Relaxed structures: Mo2STe3

In Mo2STe3, every Mo atom was replaced by Zr, W or Re. Each began in the structure of Mo2STe3, and the atoms and the lattice relaxed within its symmetry.

W2STe3 (P-3m1), relaxed in rev-vdW-DF2 (VASP):
{"group": "P-3m1", "cell": {"a": 3.438, "c": 27.423}, "sites": [["S", "2d", "1/3", "2/3", 0.6849], ["Te", "2d", "1/3", "2/3", 0.0624], ["Te", "2d", "1/3", "2/3", 0.1982], ["Te", "2d", "1/3", "2/3", 0.5632], ["W", "2d", "1/3", "2/3", 0.3682], ["W", "2d", "1/3", "2/3", 0.8697]]}

Zr2STe3 (P-3m1), held on the lattice of Mo2STe3, relaxed in rev-vdW-DF2 (VASP):
{"group": "P-3m1", "cell": {"a": 3.44, "c": 27.289}, "sites": [["S", "2d", "1/3", "2/3", 0.69], ["Te", "2d", "1/3", "2/3", 0.0542], ["Te", "2d", "1/3", "2/3", 0.2075], ["Te", "2d", "1/3", "2/3", 0.5557], ["Zr", "2d", "1/3", "2/3", 0.3657], ["Zr", "2d", "1/3", "2/3", 0.8697]]}
